Relaxed structures from a DFT study of interstitial N in Te (P3121)

They can include metastable forms and reference structures, such as a clean host or a free molecule. Learned potentials proposed many of the starting structures, and made any amorphous part.

A periodic cell (NTe54, charge -3), relaxed in r2SCAN+rVV10:
55
Lattice="-13.4167 0 0 -6.7084 -11.6192 0 -6.7084 3.8731 11.8911" pbc="T T T"
Te -9.473 -8.766 0.04
Te -11.822 -5.116 0.073
Te -14.185 -1.405 0.125
Te -18.567 -9.294 0.239
Te -10.004 -0.989 0.459
Te -16.686 -7.785 1.923
Te -7.593 -7.775 1.998
Te -12.246 -7.734 1.973
Te -14.582 -4.002 1.974
Te -10.005 -3.971 2.033
Te -5.495 -3.767 1.963
Te -7.849 0.064 2.006
Te -3.295 0.082 2.011
Te -12.402 -0.233 2.232
Te -18.349 -6.697 3.909
Te -13.898 -6.653 3.933
Te -11.797 -2.812 3.941
Te -7.21 -2.713 3.917
Te -5.059 1.204 3.902
Te -9.399 -6.557 3.958
Te -16.184 -2.812 3.969
Te -9.512 1.195 4.045
Te -14.097 1.139 4.115
Te -18.268 -8.862 5.937
Te -20.637 -4.959 5.897
Te -13.963 -8.852 6.011
Te -22.844 -8.558 6.02
Te -11.798 -4.993 5.995
Te -16.167 -4.933 6.011
Te -18.457 -0.99 5.961
Te -13.99 -0.976 6.043
Te -9.66 -1.148 6.055
Te -20.852 -7.516 7.718
Te -18.854 -3.798 7.899
Te -10.04 -3.67 7.906
Te -7.8 0.044 7.936
Te -12.118 0.258 7.945
Te -16.48 -7.642 7.956
Te -14.33 -3.816 7.991
Te -16.73 0.087 7.971
Te -12.198 -7.738 8.054
Te -18.332 -6.582 9.814
Te -13.919 1.401 9.752
Te -22.728 -6.678 9.86
Te -20.663 -2.833 9.855
Te -16.119 -2.785 9.918
Te -11.785 -2.653 9.864
Te -9.524 1.073 9.906
Te -13.99 -6.836 10.026
Te -18.531 0.976 9.952
N -24.008 -6.936 11.531
Te -20.875 -5.168 11.643
Te -9.791 -1.363 11.846
Te -13.971 -0.865 11.855
Te -11.726 2.895 11.866

A periodic cell (NTe54, charge -1), relaxed in r2SCAN+rVV10:
55
Lattice="-13.4167 0 0 -6.7084 -11.6192 0 -6.7084 3.8731 11.8911" pbc="T T T"
Te -14.019 -8.812 0.016
Te -9.592 -8.775 0.022
Te -16.286 -4.982 0.008
Te -13.993 -1.178 0.034
Te -4.991 -1.086 0.009
Te -5.136 -8.773 0.065
Te -11.984 -0.242 1.818
Te -16.72 -7.72 2.002
Te -12.248 -7.727 1.997
Te -7.907 -7.586 2.019
Te -14.493 -3.914 1.997
Te -10.027 -3.856 1.978
Te -5.554 -3.874 1.968
Te -7.607 -0.016 1.959
Te -3.199 0.06 2.069
N -19.376 -10.318 2.808
Te -11.84 -2.698 3.84
Te -18.473 -6.688 3.948
Te -16.26 -2.843 3.934
Te -7.295 -2.81 3.936
Te -9.37 1.009 3.909
Te -20.92 -10.271 4.049
Te -14.017 -6.723 3.965
Te -9.679 -6.543 3.967
Te -5.041 1.047 3.967
Te -18.5 -8.795 5.943
Te -7.342 -4.907 5.947
Te -9.514 -1.081 5.917
Te -14.041 -0.877 5.87
Te -14.008 -8.864 5.982
Te -9.705 -8.676 6.015
Te -16.256 -4.933 5.959
Te -11.863 -4.895 5.957
Te -18.477 -1.067 5.972
Te -16.686 -7.767 7.929
Te -21.208 -7.704 7.905
Te -18.944 -3.866 7.934
Te -14.452 -3.887 7.915
Te -10.045 -3.886 7.932
Te -16.666 0.007 7.935
Te -12.237 -0.008 7.894
Te -7.775 -0.041 7.944
Te -12.23 -7.771 7.97
Te -14.006 -6.823 9.938
Te -22.924 -6.69 9.899
Te -18.45 -6.745 9.888
Te -11.8 -2.859 9.912
Te -20.714 -2.833 9.888
Te -16.254 -2.847 9.857
Te -18.471 1.041 9.868
Te -9.577 0.992 9.884
Te -14.004 1.085 9.854
Te -16.042 2.738 11.783
Te -18.507 -1.063 11.887
Te -14.089 -1.035 11.883

A periodic cell (NTe54, charge +1), relaxed in r2SCAN+rVV10:
55
Lattice="-13.4167 0 0 -6.7084 -11.6192 0 -6.7084 3.8731 11.8911" pbc="T T T"
Te -18.368 -8.842 0.029
Te -13.982 -8.797 0.005
Te -9.562 -8.789 0.002
Te -11.744 -4.965 0.01
Te -14.098 -0.788 0.52
Te -11.474 -0.078 1.833
Te -5.518 -3.892 1.948
Te -7.552 -0.022 1.943
Te -16.602 -7.707 1.99
Te -12.224 -7.734 2.011
Te -7.772 -7.727 1.98
Te -14.48 -3.884 2.011
Te -9.878 -3.916 1.954
Te -3.474 0.014 2.017
N -13.523 0.14 2.252
Te -18.428 -6.691 3.91
Te -9.516 -6.653 3.925
Te -16.279 -2.868 3.941
Te -11.626 -2.79 3.884
Te -7.254 -2.846 3.929
Te -14.401 1.037 3.867
Te -9.407 1.013 3.936
Te -13.969 -6.675 3.962
Te -5.218 1.086 4.064
Te -18.475 -8.807 5.909
Te -20.701 -4.951 5.934
Te -11.732 -4.874 5.915
Te -14.17 -1.126 5.905
Te -14.014 -8.764 6.018
Te -9.547 -8.754 5.966
Te -16.273 -4.973 5.959
Te -18.529 -1.083 5.982
Te -9.482 -1.102 5.978
Te -12.292 -0.021 7.797
Te -16.732 -7.759 7.927
Te -21.107 -7.744 7.881
Te -18.92 -3.874 7.927
Te -14.466 -3.886 7.93
Te -9.947 -3.846 7.931
Te -16.672 -0.007 7.926
Te -7.696 0.01 7.966
Te -12.228 -7.722 8.054
Te -22.884 -6.679 9.833
Te -13.995 1.001 9.788
Te -18.5 -6.696 9.873
Te -20.669 -2.819 9.885
Te -16.239 -2.832 9.875
Te -11.711 -2.845 9.906
Te -18.452 1.015 9.912
Te -9.435 1.062 9.938
Te -14.017 -6.596 9.97
Te -16.035 2.767 11.777
Te -11.869 2.767 11.849
Te -22.941 -1.069 11.889
Te -14.015 -1.094 11.858

A periodic cell (NTe54, charge -2, atomic moments summing to 0.6 μB), relaxed in r2SCAN+rVV10:
55
Lattice="-13.4167 0 0 -6.7084 -11.6192 0 -6.7084 3.8731 11.8911" pbc="T T T"
Te -9.47 -8.771 0.043
Te -11.808 -5.096 0.069
Te -14.164 -1.347 0.116
Te -18.544 -9.229 0.222
Te -9.96 -0.947 0.423
Te -16.692 -7.785 1.943
Te -12.254 -7.755 1.974
Te -7.584 -7.783 1.988
Te -14.577 -3.994 1.977
Te -9.993 -3.97 2.015
Te -5.494 -3.795 1.976
Te -7.837 0.049 2.03
Te -3.298 0.075 2.02
Te -12.408 -0.213 2.194
Te -18.377 -6.698 3.929
Te -13.922 -6.669 3.924
Te -11.771 -2.821 3.93
Te -7.207 -2.759 3.937
Te -5.066 1.182 3.92
Te -9.395 -6.593 3.951
Te -16.191 -2.816 3.97
Te -9.544 1.195 4.032
Te -14.099 1.134 4.101
Te -18.3 -8.862 5.948
Te -20.642 -4.975 5.913
Te -13.943 -8.803 6.014
Te -22.833 -8.608 5.997
Te -16.175 -4.937 6.005
Te -11.771 -4.945 5.995
Te -9.619 -1.067 6.014
Te -18.457 -1.001 5.966
Te -14 -0.983 6.03
Te -20.878 -7.558 7.731
Te -18.847 -3.83 7.905
Te -10.051 -3.687 7.925
Te -7.788 0.033 7.948
Te -12.156 0.241 7.937
Te -16.508 -7.663 7.964
Te -14.342 -3.823 7.982
Te -16.719 0.068 7.97
Te -12.184 -7.735 8.052
Te -22.775 -6.61 9.836
Te -18.349 -6.606 9.844
Te -20.658 -2.853 9.849
Te -13.946 1.348 9.788
Te -16.128 -2.804 9.918
Te -11.798 -2.639 9.854
Te -9.52 1.058 9.908
Te -13.989 -6.815 10.015
Te -18.504 0.973 9.959
N -24.007 -6.903 11.519
Te -20.852 -5.126 11.686
Te -9.756 -1.302 11.84
Te -13.965 -0.884 11.85
Te -11.742 2.893 11.888

A periodic cell (NTe54, atomic moments summing to 0.6 μB), relaxed in r2SCAN+rVV10:
55
Lattice="-13.4167 0 0 -6.7084 -11.6192 0 -6.7084 3.8731 11.8911" pbc="T T T"
Te -13.963 -8.794 0.027
Te -9.584 -8.768 0.009
Te -16.26 -4.976 0
Te -11.722 -4.924 0.019
Te -18.378 -8.973 0.093
Te -0.907 -0.877 0.412
Te -11.582 -0.143 1.726
Te -16.609 -7.75 2.006
Te -12.218 -7.711 2.038
Te -7.778 -7.721 1.981
Te -14.509 -3.89 2.018
Te -9.853 -3.878 1.956
Te -5.52 -3.883 1.951
Te -3.461 0.009 1.992
Te -7.515 0.052 2.035
N -13.613 0.057 2.11
Te -11.604 -2.702 3.833
Te -14.375 0.98 3.769
Te -18.435 -6.73 3.919
Te -9.507 -6.643 3.945
Te -16.292 -2.876 3.949
Te -7.238 -2.829 3.939
Te -13.978 -6.689 3.994
Te -9.322 1.076 3.983
Te -5.168 1.117 4.066
Te -18.497 -8.854 5.894
Te -20.689 -4.946 5.944
Te -11.712 -4.825 5.913
Te -14.16 -1.121 5.872
Te -14.038 -8.798 6.038
Te -9.544 -8.768 5.954
Te -16.277 -4.979 5.974
Te -18.509 -1.049 5.985
Te -9.423 -1.039 5.974
Te -12.297 -0.002 7.779
Te -16.712 -7.772 7.924
Te -21.101 -7.727 7.888
Te -18.907 -3.861 7.939
Te -14.46 -3.88 7.932
Te -9.958 -3.851 7.94
Te -16.669 0.024 7.939
Te -7.662 0.018 7.995
Te -12.283 -7.72 8.073
Te -13.982 1.027 9.777
Te -22.846 -6.674 9.863
Te -18.476 -6.715 9.871
Te -11.708 -2.903 9.93
Te -20.647 -2.815 9.9
Te -16.228 -2.814 9.879
Te -9.468 1.038 9.932
Te -18.419 1.059 9.93
Te -14.095 -6.631 9.974
Te -15.954 2.809 11.824
Te -11.855 2.759 11.834
Te -14.003 -1.071 11.852

A periodic cell (NTe54, charge +1), relaxed in r2SCAN+rVV10:
55
Lattice="-13.4167 0 0 -6.7084 -11.6192 0 -6.7084 3.8731 11.8911" pbc="T T T"
Te -9.586 -8.9 0.006
Te -7.3 -5.087 0.017
Te -13.993 -1.104 0
Te -7.717 0.092 1.947
Te -7.806 -7.859 1.992
Te -16.577 -7.687 1.955
Te -12.175 -7.705 1.969
Te -9.943 -3.868 1.98
Te -14.401 -3.837 1.968
Te -5.507 -3.798 1.978
Te -12.199 -0.029 1.989
Te -3.28 -0.019 1.955
Te -18.398 -6.41 3.764
Te -13.971 -6.684 3.905
Te -16.181 -2.805 3.913
Te -11.714 -2.839 3.913
Te -9.523 1.029 3.928
Te -5.106 0.984 3.867
Te -9.501 -6.825 3.991
Te -7.32 -2.81 3.997
Te -13.979 0.966 3.954
Te -9.766 -9.059 5.825
Te -14.025 -8.817 5.907
Te -20.523 -5.074 5.93
Te -11.759 -4.966 5.917
Te -14.018 -1.159 5.939
Te -5.154 -1.167 5.903
Te -9.503 -1.098 5.916
Te -18.664 -8.328 6.04
Te -16.185 -4.895 5.955
N -20.086 -7.122 6.844
Te -12.242 -7.753 7.904
Te -14.408 -3.864 7.943
Te -9.948 -3.896 7.888
Te -18.822 -3.782 7.923
Te -12.191 -0.076 7.88
Te -16.744 -0.048 7.902
Te -7.718 0.013 7.895
Te -21.435 -8.154 7.995
Te -16.567 -7.64 8.021
Te -18.424 -6.668 9.847
Te -20.647 -2.793 9.843
Te -11.683 -2.779 9.807
Te -13.941 -6.7 9.892
Te -16.171 -2.83 9.893
Te -13.939 0.84 9.905
Te -18.468 1.04 9.867
Te -9.473 1.044 9.852
Te -23.13 -6.502 10.079
Te -25.094 -4.956 11.827
Te -20.682 -4.888 11.883
Te -18.451 -1.057 11.887
Te -22.898 -1.049 11.868
Te -11.811 2.808 11.878
Te -16.266 2.902 11.882

A periodic cell (NTe54, charge +1), relaxed in r2SCAN+rVV10:
55
Lattice="-13.4167 0 0 -6.7084 -11.6192 0 -6.7084 3.8731 11.8911" pbc="T T T"
Te -14.075 -8.812 0.024
Te -9.577 -8.803 0.002
Te -7.295 -4.952 0.003
Te -16.282 -4.945 0.035
Te -9.639 -1.071 0.041
Te -5.101 -1.041 0.109
Te -11.966 -0.183 1.649
Te -9.998 -3.859 1.929
Te -7.773 -7.758 1.999
Te -16.71 -7.73 2.002
Te -12.302 -7.713 2.008
Te -14.491 -3.863 2.006
Te -5.529 -3.883 2.002
Te -7.77 0.039 2.087
Te -3.479 0.119 2.123
Te -9.497 -6.573 3.838
Te -18.483 -6.703 3.939
Te -7.327 -2.885 3.943
Te -11.74 -2.838 3.907
Te -14.047 -6.667 3.954
Te -16.231 -2.822 3.968
Te -5.41 1.011 3.977
Te -9.588 1.06 4
Te -13.714 1.02 4.13
N -15.657 1.429 4.394
Te -9.614 -8.852 5.699
Te -11.783 -4.924 5.938
Te -18.488 -8.796 6.016
Te -14.129 -8.78 5.984
Te -20.757 -4.989 5.954
Te -16.283 -4.94 5.975
Te -5.241 -1.154 5.976
Te -13.867 -1.137 6.04
Te -9.581 -1.066 5.996
Te -12.282 -7.753 7.933
Te -18.973 -3.88 7.947
Te -9.992 -3.883 7.932
Te -16.799 -0.037 7.851
Te -21.162 -7.776 7.975
Te -16.723 -7.694 8.02
Te -14.477 -3.902 7.954
Te -12.153 0.019 7.979
Te -7.785 0.015 7.966
Te -22.955 -6.677 9.844
Te -18.533 0.995 9.847
Te -18.539 -6.691 9.914
Te -13.958 -6.7 9.903
Te -20.741 -2.84 9.894
Te -16.255 -2.836 9.88
Te -11.747 -2.837 9.901
Te -14.012 1.021 9.913
Te -9.551 1.058 9.923
Te -25.173 -4.953 11.878
Te -18.548 -1.087 11.866
Te -20.712 2.759 11.863

A periodic cell (NTe54, atomic moments summing to 0.6 μB), relaxed in r2SCAN+rVV10:
55
Lattice="-13.4167 0 0 -6.7084 -11.6192 0 -6.7084 3.8731 11.8911" pbc="T T T"
Te -18.48 -8.791 0.036
Te -14.011 -8.769 0.005
Te -16.238 -4.905 0.048
Te -11.783 -4.927 0.013
Te -7.309 -4.886 0.026
Te -13.957 -1.039 0.024
Te -7.547 -0.016 1.64
Te -16.697 -7.742 2.026
Te -12.212 -7.705 1.978
Te -7.752 -7.701 1.982
Te -14.435 -3.852 2.007
Te -9.994 -3.843 2.004
Te -5.55 -3.827 2.021
Te -12.204 0.035 2.018
Te -3.199 0.022 1.955
N -8.755 -0.488 3.153
Te -18.459 -6.655 3.938
Te -13.975 -6.706 3.942
Te -9.519 -6.667 3.925
Te -16.211 -2.808 3.949
Te -5.035 1.001 3.875
Te -13.989 1.057 3.947
Te -11.761 -2.819 3.969
Te -7.359 -2.798 3.972
Te -9.552 0.967 4.266
Te -13.982 -8.832 5.95
Te -9.557 -8.8 5.929
Te -7.308 -4.889 5.946
Te -5.081 -1.083 5.925
Te -18.493 -8.743 5.978
Te -16.244 -4.901 5.957
Te -11.799 -4.944 5.967
Te -14.022 -1.057 5.968
Te -9.636 -1.11 6.2
Te -21.17 -7.766 7.901
Te -16.65 -7.705 7.904
Te -12.197 -7.718 7.936
Te -18.937 -3.803 7.938
Te -14.46 -3.835 7.943
Te -16.712 0.016 7.903
Te -10.016 -3.913 7.988
Te -12.243 0.018 7.958
Te -7.724 0.022 7.989
Te -18.399 -6.656 9.84
Te -22.928 -6.741 9.874
Te -13.958 -6.685 9.882
Te -20.697 -2.768 9.9
Te -16.225 -2.777 9.887
Te -11.764 -2.815 9.923
Te -18.487 1.042 9.857
Te -14.026 1.09 9.875
Te -9.486 1.082 9.921
Te -16.226 2.746 11.766
Te -11.603 2.831 11.784
Te -16.231 -4.886 11.888

A periodic cell (NTe54, atomic moments summing to 0.6 μB), relaxed in r2SCAN+rVV10:
55
Lattice="-13.4167 0 0 -6.7084 -11.6192 0 -6.7084 3.8731 11.8911" pbc="T T T"
Te -9.586 -8.819 0.023
Te -11.847 -5.019 0.004
Te -14.015 -1.087 0.02
Te -14.251 -8.865 0.402
N -15.628 -9.004 1.933
Te -16.965 -7.489 1.929
Te -7.613 -0.325 1.939
Te -7.813 -7.729 2.02
Te -10.039 -3.92 1.993
Te -5.517 -3.915 1.991
Te -14.436 -3.835 1.982
Te -12.213 0.036 1.991
Te -3.259 -0.002 1.984
Te -12.21 -7.65 2.106
Te -9.305 1.099 3.669
Te -16.218 -2.822 3.929
Te -11.758 -2.834 3.947
Te -7.318 -2.806 3.911
Te -13.982 1.043 3.95
Te -5.02 1.014 3.939
Te -14.017 -6.665 3.982
Te -9.544 -6.685 3.993
Te -18.775 -6.565 4.284
Te -9.531 -1.029 5.837
Te -18.483 -1.1 5.949
Te -13.998 -1.081 5.946
Te -22.965 -8.832 5.995
Te -18.524 -8.796 6.02
Te -14.049 -8.816 5.996
Te -20.735 -4.966 5.974
Te -11.822 -4.973 5.997
Te -16.269 -4.914 5.967
Te -7.731 0.034 7.833
Te -14.458 -3.86 7.939
Te -16.702 -0.014 7.94
Te -12.181 -0.024 7.906
Te -21.174 -7.787 7.994
Te -16.723 -7.666 7.963
Te -12.223 -7.746 7.966
Te -18.896 -3.869 7.973
Te -10.008 -3.944 7.953
Te -20.686 -2.842 9.849
Te -9.496 1.057 9.817
Te -18.525 -6.678 9.939
Te -14.014 -6.717 9.899
Te -11.785 -2.871 9.893
Te -16.247 -2.835 9.899
Te -18.474 1.006 9.879
Te -13.96 1.004 9.869
Te -22.94 -6.774 9.952
Te -9.499 -1.003 11.827
Te -11.965 -4.94 11.864
Te -14.016 -1.105 11.89
Te -16.275 2.638 11.888
Te -11.72 2.753 11.869

A periodic cell (NTe54, charge -1), relaxed in r2SCAN+rVV10:
55
Lattice="-13.4167 0 0 -6.7084 -11.6192 0 -6.7084 3.8731 11.8911" pbc="T T T"
Te -9.558 -8.823 0.007
Te -2.931 -4.873 0.001
Te -7.218 -5.038 0.088
Te -7.711 -0.011 1.935
Te -3.391 0.073 1.868
Te -7.767 -7.807 2.015
Te -16.683 -7.718 1.962
Te -12.293 -7.642 1.956
Te -14.467 -3.809 1.985
Te -9.931 -3.847 1.98
Te -12.208 0.012 1.958
Te -5.469 -3.867 2.092
Te -5.189 1.069 3.832
Te -9.584 -6.761 3.935
Te -18.526 -6.746 3.936
Te -14.057 -6.626 3.921
Te -11.713 -2.823 3.913
Te -14.006 0.994 3.921
Te -9.505 1.036 3.861
Te -16.161 -2.756 3.964
Te -7.225 -3.165 4.137
Te -9.755 -8.962 5.868
Te -18.526 -8.924 5.878
Te -14.101 -8.805 5.912
Te -11.737 -4.944 5.925
Te -5.235 -1.057 5.87
Te -9.569 -1.041 5.912
Te -16.219 -4.798 5.986
Te -13.998 -1.092 5.956
Te -20.749 -5.489 6.154
N -19.403 -5.231 7.697
Te -16.791 -7.767 7.831
Te -21.307 -8.041 7.914
Te -12.286 -7.749 7.882
Te -9.895 -3.9 7.893
Te -16.815 0.038 7.862
Te -12.207 -0.002 7.939
Te -7.837 0.098 7.911
Te -14.3 -3.825 7.979
Te -18.749 -3.401 8.152
Te -18.797 -6.632 9.465
Te -22.98 -6.761 9.859
Te -14.016 -6.708 9.857
Te -11.668 -2.813 9.862
Te -20.795 -2.553 9.912
Te -14.007 0.957 9.906
Te -18.517 1.093 9.852
Te -9.607 1.139 9.883
Te -15.878 -2.74 10.018
Te -11.893 2.893 11.737
Te -20.735 -4.728 11.827
Te -25.154 -4.951 11.868
Te -18.482 -0.991 11.885
Te -16.272 2.803 11.887
Te -7.335 2.816 11.875

A periodic cell (NTe54, charge -1), relaxed in r2SCAN+rVV10:
55
Lattice="-13.4167 0 0 -6.7084 -11.6192 0 -6.7084 3.8731 11.8911" pbc="T T T"
Te -7.298 -4.939 0.003
Te -13.996 -1.111 0.001
Te -18.396 -8.912 0.058
Te -14.521 -3.806 1.933
Te -3.333 0.091 1.935
Te -12.199 -7.695 1.977
Te -7.698 -7.735 1.962
Te -9.955 -3.868 1.962
Te -5.471 -3.854 1.967
Te -12.226 -0.059 2.001
Te -7.715 0.029 1.968
Te -16.619 -7.744 2.05
Te -9.461 -6.704 3.906
Te -11.747 -2.877 3.921
Te -16.333 -2.815 3.866
Te -7.256 -2.82 3.886
Te -14.087 0.956 3.887
Te -9.565 1.004 3.94
Te -5.078 1.131 3.901
Te -13.899 -6.672 3.97
Te -18.399 -6.992 4.088
Te -22.897 -8.821 5.919
Te -16.372 -4.978 5.945
Te -7.31 -4.916 5.918
Te -14.178 -1.209 5.866
Te -9.562 -1.14 5.909
Te -5.108 -1.038 5.905
Te -18.529 -9.244 6.019
Te -13.899 -8.718 5.974
Te -11.735 -4.969 5.952
N -17.111 -9.039 7.403
Te -21.047 -7.778 7.876
Te -9.952 -3.884 7.939
Te -18.962 -3.789 7.899
Te -14.533 -3.845 7.885
Te -12.335 -0.245 7.901
Te -16.713 -0.005 7.883
Te -7.807 -0.03 7.88
Te -12.016 -7.717 7.97
Te -16.477 -7.325 8.108
Te -9.69 0.965 9.725
Te -22.815 -6.699 9.864
Te -18.529 -6.462 9.883
Te -11.763 -2.923 9.895
Te -20.726 -2.77 9.865
Te -16.248 -2.789 9.856
Te -18.443 1.027 9.861
Te -14.001 0.97 9.853
Te -13.633 -6.658 10.006
Te -9.606 -1.046 11.813
Te -11.782 2.997 11.814
Te -20.781 -4.9 11.886
Te -16.246 -4.894 11.872
Te -18.489 -1.07 11.881
Te -16.199 2.802 11.885

A periodic cell (NTe54, charge -1), relaxed in r2SCAN+rVV10:
55
Lattice="-13.4167 0 0 -6.7084 -11.6192 0 -6.7084 3.8731 11.8911" pbc="T T T"
Te -18.475 -8.816 0.035
Te -14.017 -8.777 0.003
Te -16.265 -4.91 0.024
Te -11.776 -4.918 0.005
Te -7.314 -4.867 0.046
Te -13.927 -1.071 0.016
Te -9.475 -1.064 0.003
Te -7.402 -0.007 1.709
Te -3.118 -0.003 1.916
Te -16.714 -7.704 2.016
Te -12.223 -7.692 1.966
Te -7.759 -7.703 1.979
Te -14.438 -3.861 1.977
Te -9.942 -3.833 2.011
Te -5.654 -3.799 2.064
Te -12.121 0.037 2.073
N -8.252 -0.394 3.471
Te -4.929 0.997 3.847
Te -13.989 -6.706 3.932
Te -9.508 -6.67 3.926
Te -18.509 -6.604 3.913
Te -16.215 -2.81 3.932
Te -11.764 -2.844 3.961
Te -7.548 -2.508 4.013
Te -13.977 1.042 3.951
Te -9.659 0.891 4.205
Te -14.032 -8.866 5.91
Te -22.968 -8.832 5.943
Te -18.499 -8.749 5.928
Te -16.254 -4.9 5.936
Te -7.358 -4.865 5.914
Te -5.104 -1.089 5.893
Te -11.788 -4.962 5.953
Te -14.027 -1.061 5.972
Te -9.727 -1.138 6.21
Te -21.203 -7.796 7.929
Te -12.246 -7.775 7.896
Te -16.64 -7.727 7.861
Te -18.993 -3.811 7.894
Te -14.471 -3.837 7.932
Te -16.728 -0.005 7.905
Te -9.984 -3.943 7.971
Te -12.277 0.047 7.989
Te -7.766 -0.017 7.96
Te -18.377 -6.679 9.807
Te -22.945 -6.745 9.899
Te -13.965 -6.736 9.877
Te -11.76 -2.857 9.912
Te -20.741 -2.775 9.887
Te -16.235 -2.769 9.867
Te -18.512 1.028 9.868
Te -14.07 1.138 9.889
Te -9.516 1.078 9.898
Te -11.562 2.809 11.734
Te -16.23 -4.885 11.876

A periodic cell (NTe54, atomic moments summing to 0.6 μB), relaxed in r2SCAN+rVV10:
55
Lattice="-13.4167 0 0 -6.7084 -11.6192 0 -6.7084 3.8731 11.8911" pbc="T T T"
Te -18.483 -8.892 0.019
Te -14.078 -8.827 0.012
Te -9.577 -8.795 0.017
Te -16.279 -4.953 0.03
Te -7.296 -4.91 0.001
Te -13.964 -1.09 0.012
Te -5.022 -1.015 0.129
Te -11.981 -0.134 1.746
Te -9.998 -3.837 1.92
Te -16.72 -7.765 2.003
Te -12.303 -7.718 1.998
Te -7.793 -7.739 2.014
Te -14.491 -3.871 2.011
Te -5.535 -3.88 2.011
Te -7.744 -0.007 2.001
Te -3.428 0.173 2.182
Te -9.537 -6.555 3.852
Te -7.335 -2.866 3.943
Te -11.754 -2.782 3.891
Te -9.561 1.02 3.947
Te -18.48 -6.751 3.954
Te -14.048 -6.671 3.952
Te -16.227 -2.832 3.975
Te -5.429 1.039 3.99
Te -13.797 1.025 4.113
N -22.433 -10.144 4.414
Te -9.698 -8.826 5.742
Te -11.786 -4.904 5.926
Te -18.485 -8.87 5.991
Te -14.134 -8.777 5.981
Te -20.772 -4.985 5.954
Te -16.277 -4.953 5.984
Te -13.868 -1.116 6.032
Te -9.573 -1.082 5.967
Te -5.23 -1.124 5.967
Te -21.181 -7.784 7.93
Te -12.259 -7.751 7.931
Te -18.991 -3.884 7.941
Te -10.011 -3.876 7.937
Te -16.793 -0.019 7.857
Te -16.721 -7.715 8.007
Te -14.469 -3.911 7.958
Te -12.163 0.012 7.994
Te -7.804 0.008 7.955
Te -18.526 1.035 9.846
Te -22.937 -6.738 9.854
Te -18.52 -6.715 9.912
Te -13.948 -6.719 9.921
Te -11.752 -2.862 9.908
Te -20.745 -2.838 9.892
Te -16.249 -2.842 9.877
Te -14.021 1.083 9.916
Te -9.55 1.051 9.925
Te -16.208 2.71 11.836
Te -18.534 -1.061 11.858

A periodic cell (NTe117, charge -1), relaxed in r2SCAN+rVV10:
118
Lattice="11.1806 11.6192 5.9455 -11.1806 11.6192 -5.9455 -6.7084 11.6192 11.8911" pbc="T T T"
Te -9.721 11.441 -4.148
N -10.435 12.932 -3.114
Te -5.036 8.794 -1.999
Te -7.163 12.641 -2.029
Te -9.539 16.535 -1.989
Te -5.068 16.548 -1.983
Te -5.068 6.743 -0.009
Te -0.615 6.743 -0.004
Te -7.263 10.615 -0.031
Te -2.816 10.611 -0.012
Te -9.575 14.477 -0.023
Te -5.043 14.457 -0.017
Te -0.605 14.479 0.012
Te -11.773 18.339 -0.021
Te -7.282 18.318 -0.017
Te -2.86 18.349 0.015
Te -0.572 22.171 -0.001
Te -9.943 19.317 1.935
Te 3.431 3.901 1.98
Te -1.157 4.032 2.014
Te -3.295 7.8 1.978
Te 1.202 7.758 1.967
Te -5.498 11.633 1.975
Te -1.04 11.633 1.975
Te 3.433 11.63 1.986
Te -12.293 15.527 1.977
Te -7.743 15.472 1.953
Te -3.282 15.499 1.984
Te 1.176 15.508 1.996
Te -14.463 19.389 1.988
Te -5.496 19.36 1.964
Te -1.057 19.378 1.979
Te 3.444 19.382 1.961
Te -3.189 23.317 2.068
Te -9.525 16.517 3.932
Te -11.705 20.394 3.927
Te -7.292 20.394 3.946
Te 1.633 20.517 3.868
Te -2.958 5.044 3.982
Te -5.085 8.837 3.967
Te -0.573 8.792 3.953
Te 3.862 8.762 3.955
Te -7.287 12.672 3.961
Te -2.823 12.669 3.958
Te 1.642 12.658 3.965
Te 6.123 12.653 3.99
Te -5.071 16.525 3.97
Te -0.595 16.557 3.98
Te 3.855 16.569 3.978
Te -2.831 20.423 3.967
Te -5.066 24.317 3.983
Te -0.787 24.56 4.064
Te -7.304 10.609 5.948
Te -2.818 10.597 5.934
Te 1.676 10.582 5.94
Te -9.523 14.472 5.943
Te 3.873 14.481 5.945
Te -11.732 18.33 5.93
Te -7.295 18.34 5.94
Te -2.813 18.355 5.939
Te 1.631 18.393 5.925
Te -13.727 22.123 5.86
Te -9.46 22.223 5.926
Te -5.048 22.239 5.947
Te -0.593 22.351 5.892
Te 6.174 10.614 5.975
Te -5.057 14.464 5.957
Te -0.584 14.473 5.958
Te 8.332 14.522 5.963
Te -7.318 26.131 5.952
Te -3.025 26.231 6.011
Te -5.522 11.621 7.942
Te -0.996 11.607 7.888
Te 3.473 11.618 7.905
Te -7.751 15.506 7.927
Te 1.2 15.471 7.937
Te 5.638 15.529 7.928
Te -9.957 19.369 7.908
Te -5.504 19.363 7.921
Te -1.003 19.368 7.901
Te 3.407 19.386 7.909
Te -12.05 23.233 7.907
Te -7.696 23.268 7.92
Te -3.271 23.278 7.93
Te 1.191 23.287 7.915
Te -9.977 27.154 7.927
Te -3.281 15.491 7.952
Te -5.55 27.176 7.958
Te -7.295 12.638 9.928
Te -2.749 12.613 9.904
Te 1.676 12.668 9.889
Te -5.075 16.503 9.935
Te -0.588 16.535 9.904
Te -9.552 16.553 9.898
Te 3.849 16.569 9.911
Te -7.281 20.416 9.892
Te -2.796 20.39 9.89
Te 1.635 20.429 9.897
Te -9.497 24.301 9.892
Te -5.062 24.292 9.915
Te -0.59 24.292 9.909
Te -7.347 28.183 9.942
Te -2.851 28.186 9.932
Te -5.066 32.038 9.915
Te -5.06 14.475 11.924
Te -0.562 14.482 11.883
Te -2.828 18.336 11.88
Te 1.631 18.362 11.883
Te 6.076 18.404 11.91
Te -5.053 22.222 11.887
Te -0.597 22.228 11.895
Te -2.831 26.102 11.897
Te -5.068 29.976 11.895
Te -1.046 19.374 13.862
Te 3.373 19.394 13.894
Te 1.189 23.244 13.884
Te -1.061 27.133 13.882
Te 1.565 20.423 15.875
